Relaxed structures: Ni2Ge

A uniaxial stress strained Ni2Ge along [11-20]. Positive strain is tensile. The atoms and the rest of the lattice relaxed, so that the only stress is the imposed one.

Ni2Ge (P63/mmc), relaxed in r2SCAN (VASP):
{"group": "P6_3/mmc", "cell": {"a": 3.981, "c": 5.031}, "sites": [["Ge", "2d", "1/3", "2/3", 0.75], ["Ni", "2a", 0, 0, 0], ["Ni", "2c", "1/3", "2/3", 0.25]]}

Ni2Ge (P63/mmc), -1.6% uniaxial strain along [11-20], relaxed in r2SCAN (VASP):
{"group": "Cmcm", "cell": {"a": 3.917, "b": 6.981, "c": 5.038}, "sites": [["Ge", "4c", 0, 0.3391, 0.75], ["Ni", "4a", 0, 0, 0], ["Ni", "4c", 0, 0.3302, 0.25]]}

Ni2Ge (P63/mmc), -1.6% uniaxial strain along [11-20], relaxed in PBEsol (VASP):
{"group": "Cmcm", "cell": {"a": 3.912, "b": 6.969, "c": 5.017}, "sites": [["Ge", "4c", 0, 0.3391, 0.75], ["Ni", "4a", 0, 0, 0], ["Ni", "4c", 0, 0.3303, 0.25]]}

Ni2Ge (P63/mmc), -0.8% uniaxial strain along [11-20], relaxed in r2SCAN (VASP):
{"group": "Cmcm", "cell": {"a": 3.949, "b": 6.937, "c": 5.035}, "sites": [["Ge", "4c", 0, 0.3362, 0.75], ["Ni", "4a", 0, 0, 0], ["Ni", "4c", 0, 0.3317, 0.25]]}

Ni2Ge (P63/mmc), -0.8% uniaxial strain along [11-20], relaxed in PBEsol (VASP):
{"group": "Cmcm", "cell": {"a": 3.943, "b": 6.925, "c": 5.014}, "sites": [["Ge", "4c", 0, 0.3362, 0.75], ["Ni", "4a", 0, 0, 0], ["Ni", "4c", 0, 0.3318, 0.25]]}

Ni2Ge (P63/mmc), +0.8% uniaxial strain along [11-20], relaxed in r2SCAN (VASP):
{"group": "Cmcm", "cell": {"a": 4.013, "b": 6.862, "c": 5.026}, "sites": [["Ge", "4c", 0, 0.3308, 0.25], ["Ni", "4a", 0, 0, 0], ["Ni", "4c", 0, 0.3347, 0.75]]}

Ni2Ge (P63/mmc), +0.8% uniaxial strain along [11-20], relaxed in PBEsol (VASP):
{"group": "Cmcm", "cell": {"a": 4.007, "b": 6.85, "c": 5.005}, "sites": [["Ge", "4c", 0, 0.3308, 0.25], ["Ni", "4a", 0, 0, 0], ["Ni", "4c", 0, 0.3346, 0.75]]}

Ni2Ge (P63/mmc), +1.6% uniaxial strain along [11-20], relaxed in r2SCAN (VASP):
{"group": "Cmcm", "cell": {"a": 4.045, "b": 6.831, "c": 5.02}, "sites": [["Ge", "4c", 0, 0.3286, 0.25], ["Ni", "4a", 0, 0, 0], ["Ni", "4c", 0, 0.3358, 0.75]]}

Ni2Ge (P63/mmc), +1.6% uniaxial strain along [11-20], relaxed in PBEsol (VASP):
{"group": "Cmcm", "cell": {"a": 4.039, "b": 6.82, "c": 5.0}, "sites": [["Ge", "4c", 0, 0.3287, 0.25], ["Ni", "4a", 0, 0, 0], ["Ni", "4c", 0, 0.3356, 0.75]]}

Ni2Ge (P63/mmc), +1.6% uniaxial strain along [11-20], other dimensions held, relaxed in r2SCAN (VASP):
{"group": "Cmcm", "cell": {"a": 4.045, "b": 6.895, "c": 5.031}, "sites": [["Ge", "4c", 0, 0.3301, 0.25], ["Ni", "4a", 0, 0, 0], ["Ni", "4c", 0, 0.3352, 0.75]]}

Ni2Ge (P63/mmc), +1.6% uniaxial strain along [11-20], other dimensions held, relaxed in PBEsol (VASP):
{"group": "Cmcm", "cell": {"a": 4.039, "b": 6.885, "c": 5.01}, "sites": [["Ge", "4c", 0, 0.3301, 0.25], ["Ni", "4a", 0, 0, 0], ["Ni", "4c", 0, 0.3351, 0.75]]}
